Relaxed structures: In2Si2O7

In In2Si2O7, one In atom in 6 was replaced by W or Pt. All runs used one cell of 33 atoms, in which the atoms and the lattice relaxed.

W substituting for In in In2Si2O7 (C2/m), 1 in 6, spin-polarized, relaxed in HSE06:
{"group": "C2", "cell": {"a": 12.59, "b": 8.654, "c": 7.237, "beta": 94.4}, "sites": [["In", "2b", 0, 0.9697, 0.5], ["In", "4c", 0.165, 0.475, 0.1678], ["In", "4c", 0.1674, 0.8582, 0.1651], ["O", "2a", 0, 0.1656, 0], ["O", "4c", 0.0014, 0.5105, 0.277], ["O", "4c", 0.0069, 0.8205, 0.2704], ["O", "4c", 0.0525, 0.1647, 0.6689], ["O", "4c", 0.1089, 0.665, 0.9992], ["O", "4c", 0.1539, 0.3212, 0.3955], ["O", "4c", 0.1624, 0.0103, 0.3947], ["O", "4c", 0.1704, 0.6812, 0.6711], ["O", "4c", 0.1719, 0.3213, 0.9386], ["O", "4c", 0.1724, 0.0104, 0.9357], ["O", "4c", 0.2261, 0.6672, 0.3356], ["Si", "4c", 0.0645, 0.6667, 0.782], ["Si", "4c", 0.1033, 0.1659, 0.883], ["Si", "4c", 0.2277, 0.1685, 0.4488], ["W", "2b", 0, 0.3511, 0.5]]}

W substituting for In in In2Si2O7 (C2/m), 1 in 6, spin-polarized, relaxed in PBEsol:
{"group": "C2", "cell": {"a": 12.571, "b": 8.669, "c": 7.269, "beta": 94.59}, "sites": [["In", "2b", 0, 0.9669, 0.5], ["In", "4c", 0.1661, 0.8579, 0.1642], ["In", "4c", 0.1667, 0.4728, 0.1679], ["O", "2a", 0, 0.1729, 0], ["O", "4c", 0.0006, 0.5084, 0.7158], ["O", "4c", 0.007, 0.8198, 0.2684], ["O", "4c", 0.0509, 0.1671, 0.6665], ["O", "4c", 0.1082, 0.6618, 0.0001], ["O", "4c", 0.1501, 0.3212, 0.3995], ["O", "4c", 0.1624, 0.0081, 0.3963], ["O", "4c", 0.1701, 0.0092, 0.9334], ["O", "4c", 0.173, 0.687, 0.674], ["O", "4c", 0.1734, 0.3231, 0.9345], ["O", "4c", 0.2266, 0.6668, 0.3346], ["Si", "4c", 0.0656, 0.6655, 0.7816], ["Si", "4c", 0.1031, 0.1677, 0.8812], ["Si", "4c", 0.2266, 0.1682, 0.4499], ["W", "2b", 0, 0.3512, 0.5]]}

W substituting for In in In2Si2O7 (C2/m), 1 in 6, spin-polarized, relaxed in r2SCAN:
{"group": "C2", "cell": {"a": 12.576, "b": 8.647, "c": 7.262, "beta": 94.67}, "sites": [["In", "2b", 0, 0.9687, 0.5], ["In", "4c", 0.1654, 0.4741, 0.1677], ["In", "4c", 0.1672, 0.8587, 0.1651], ["O", "2a", 0, 0.1675, 0], ["O", "4c", 0.0014, 0.5101, 0.2767], ["O", "4c", 0.0069, 0.8207, 0.269], ["O", "4c", 0.0517, 0.1651, 0.6687], ["O", "4c", 0.1093, 0.6646, 0.9991], ["O", "4c", 0.1534, 0.3207, 0.3958], ["O", "4c", 0.1629, 0.0094, 0.3962], ["O", "4c", 0.1706, 0.6822, 0.6716], ["O", "4c", 0.1717, 0.0102, 0.9345], ["O", "4c", 0.1721, 0.3219, 0.9367], ["O", "4c", 0.2257, 0.6671, 0.3359], ["Si", "4c", 0.0649, 0.6666, 0.7825], ["Si", "4c", 0.1028, 0.1664, 0.8823], ["Si", "4c", 0.2281, 0.1682, 0.449], ["W", "2b", 0, 0.3523, 0.5]]}

W substituting for In in In2Si2O7 (C2/m), 1 in 6, spin-polarized, relaxed in r2SCAN+D3(BJ)-ATM:
{"group": "C2", "cell": {"a": 12.549, "b": 8.625, "c": 7.255, "beta": 94.67}, "sites": [["In", "2b", 0, 0.9684, 0.5], ["In", "4c", 0.1654, 0.4738, 0.1677], ["In", "4c", 0.1672, 0.8591, 0.1651], ["O", "2a", 0, 0.1672, 0], ["O", "4c", 0.0015, 0.5098, 0.2761], ["O", "4c", 0.0069, 0.821, 0.2686], ["O", "4c", 0.0515, 0.1651, 0.6685], ["O", "4c", 0.1094, 0.6647, 0.9994], ["O", "4c", 0.1534, 0.3209, 0.3961], ["O", "4c", 0.1629, 0.009, 0.3968], ["O", "4c", 0.1705, 0.6822, 0.6716], ["O", "4c", 0.1718, 0.0099, 0.9341], ["O", "4c", 0.172, 0.3222, 0.9363], ["O", "4c", 0.2256, 0.6672, 0.3356], ["Si", "4c", 0.0649, 0.6666, 0.7829], ["Si", "4c", 0.1028, 0.1664, 0.882], ["Si", "4c", 0.2282, 0.1682, 0.4494], ["W", "2b", 0, 0.3526, 0.5]]}

Pt substituting for In in In2Si2O7 (C2/m), 1 in 6, spin-polarized, relaxed in HSE06:
{"group": "C2", "cell": {"a": 12.746, "b": 8.611, "c": 7.198, "beta": 94.97}, "sites": [["In", "2b", 0, 0.972, 0.5], ["In", "4c", 0.1645, 0.8584, 0.1655], ["In", "4c", 0.1677, 0.4747, 0.1681], ["O", "2a", 0, 0.1913, 0], ["O", "4c", 0.0025, 0.5047, 0.2806], ["O", "4c", 0.0052, 0.8171, 0.2736], ["O", "4c", 0.0487, 0.1713, 0.6687], ["O", "4c", 0.1075, 0.6625, 0.9986], ["O", "4c", 0.1593, 0.0099, 0.3967], ["O", "4c", 0.1655, 0.3219, 0.3894], ["O", "4c", 0.1656, 0.0152, 0.9374], ["O", "4c", 0.1679, 0.6625, 0.6675], ["O", "4c", 0.1761, 0.3265, 0.9354], ["O", "4c", 0.2268, 0.6665, 0.3333], ["Pt", "2b", 0, 0.3514, 0.5], ["Si", "4c", 0.0643, 0.6611, 0.7786], ["Si", "4c", 0.1019, 0.1755, 0.8844], ["Si", "4c", 0.2299, 0.1649, 0.4477]]}

Pt substituting for In in In2Si2O7 (C2/m), 1 in 6, spin-polarized, relaxed in PBEsol:
{"group": "C2", "cell": {"a": 12.722, "b": 8.622, "c": 7.221, "beta": 94.77}, "sites": [["In", "2b", 0, 0.9707, 0.5], ["In", "4c", 0.1643, 0.8592, 0.1653], ["In", "4c", 0.1678, 0.4739, 0.1682], ["O", "2a", 0, 0.1935, 0], ["O", "4c", 0.0033, 0.5032, 0.2791], ["O", "4c", 0.0055, 0.8182, 0.2717], ["O", "4c", 0.0483, 0.1707, 0.6674], ["O", "4c", 0.1072, 0.6623, 0.0002], ["O", "4c", 0.1595, 0.0082, 0.3987], ["O", "4c", 0.165, 0.3229, 0.3914], ["O", "4c", 0.1657, 0.0142, 0.9356], ["O", "4c", 0.1676, 0.663, 0.667], ["O", "4c", 0.1764, 0.3283, 0.9334], ["O", "4c", 0.2278, 0.6666, 0.3311], ["Pt", "2b", 0, 0.3515, 0.5], ["Si", "4c", 0.0637, 0.6607, 0.7799], ["Si", "4c", 0.1023, 0.176, 0.8829], ["Si", "4c", 0.2296, 0.1646, 0.4493]]}

Pt substituting for In in In2Si2O7 (C2/m), 1 in 6, spin-polarized, relaxed in r2SCAN:
{"group": "C2", "cell": {"a": 12.727, "b": 8.614, "c": 7.22, "beta": 95.11}, "sites": [["In", "2b", 0, 0.9715, 0.5], ["In", "4c", 0.1644, 0.8592, 0.1659], ["In", "4c", 0.168, 0.4744, 0.1675], ["O", "2a", 0, 0.194, 0], ["O", "4c", 0.0037, 0.5046, 0.2778], ["O", "4c", 0.005, 0.8174, 0.2727], ["O", "4c", 0.0484, 0.1707, 0.669], ["O", "4c", 0.108, 0.6631, 0.9983], ["O", "4c", 0.1595, 0.0091, 0.3985], ["O", "4c", 0.1653, 0.0158, 0.9372], ["O", "4c", 0.1663, 0.3213, 0.3887], ["O", "4c", 0.167, 0.66, 0.6662], ["O", "4c", 0.1762, 0.3276, 0.9334], ["O", "4c", 0.2267, 0.6666, 0.333], ["Pt", "2b", 0, 0.3523, 0.5], ["Si", "4c", 0.0642, 0.6609, 0.7792], ["Si", "4c", 0.1017, 0.1764, 0.8842], ["Si", "4c", 0.2305, 0.1641, 0.4483]]}

Pt substituting for In in In2Si2O7 (C2/m), 1 in 6, spin-polarized, relaxed in r2SCAN+D3(BJ)-ATM:
{"group": "C2", "cell": {"a": 12.696, "b": 8.594, "c": 7.213, "beta": 95.09}, "sites": [["In", "2b", 0, 0.9711, 0.5], ["In", "4c", 0.1643, 0.8595, 0.166], ["In", "4c", 0.168, 0.4741, 0.1674], ["O", "2a", 0, 0.1946, 0], ["O", "4c", 0.0038, 0.5044, 0.2774], ["O", "4c", 0.005, 0.8177, 0.2722], ["O", "4c", 0.0482, 0.1706, 0.6689], ["O", "4c", 0.1081, 0.6631, 0.9985], ["O", "4c", 0.1595, 0.0087, 0.3991], ["O", "4c", 0.1653, 0.0156, 0.9369], ["O", "4c", 0.1663, 0.3214, 0.3892], ["O", "4c", 0.167, 0.6599, 0.6661], ["O", "4c", 0.1762, 0.328, 0.9328], ["O", "4c", 0.2267, 0.6666, 0.3327], ["Pt", "2b", 0, 0.3524, 0.5], ["Si", "4c", 0.0642, 0.6609, 0.7796], ["Si", "4c", 0.1017, 0.1765, 0.8838], ["Si", "4c", 0.2305, 0.1641, 0.4488]]}
